Computed properties of V2Co3Cu3 (C2/m)

The starting structure is that of VPt3 (I4/mmm), with Pt replaced by equal parts of Co and Cu in one ordered arrangement.

Method
The geometry is from PBEsol (Quantum ESPRESSO, 45 Ry cutoff) under symmetry constraints. Values from the machine-learned potential PET-OMat-S follow a separate relaxation.

Computing times, on virtual CPUs of a shared server
Method | k-points | One run
PBEsol (Quantum ESPRESSO) | 11×11×6 | 3.3 min on 16 CPUs
r2SCAN (VASP) | 11×11×6 | not given
PET-OMat-S | n/a | under 1 s on 1 CPU
One run is the wall time to compute the 8-atom cell from scratch, at fixed geometry with those k-points, plus any analysis of its bands, orbitals and charges, which differs between methods.

The properties listed below are for a state with no moment on Co. The density of states is a broadened average over interpolated bands, and can be 20% or more from the value at the Fermi level itself. The k-mesh alone can make changes of about 3% in the density of states, so its trend here is hardly resolved.

Properties
Property | PBEsol | PET-OMat-S
Formation energy (eV/atom) | −0.015 | 0.005
Volume per atom (Å³) | 11.02 | 11.53
Bulk modulus (GPa) | n/a | 185
Density of states at E_F (states/eV per atom) | 0.64 | n/a

It has no band gap in PBEsol, and the states at the Fermi level are mainly Co d and V d.

Stability
At 0 K, PET-OMat-S finds no imaginary vibration in a supercell of 32 atoms.

Structure
{"space_group": "C2/m (No. 12)", "abc_angstrom": [8.049, 3.441, 7.135], "angles": [90, 116.85, 90], "sites": [["V", "4i", 0.0199, 0, 0.7538], ["Co", "2d", 0, 0.5, 0.5], ["Co", "4i", 0.2533, 0, 0.1288], ["Cu", "4i", 0.2542, 0, 0.6233], ["Cu", "2b", 0, 0.5, 0]]}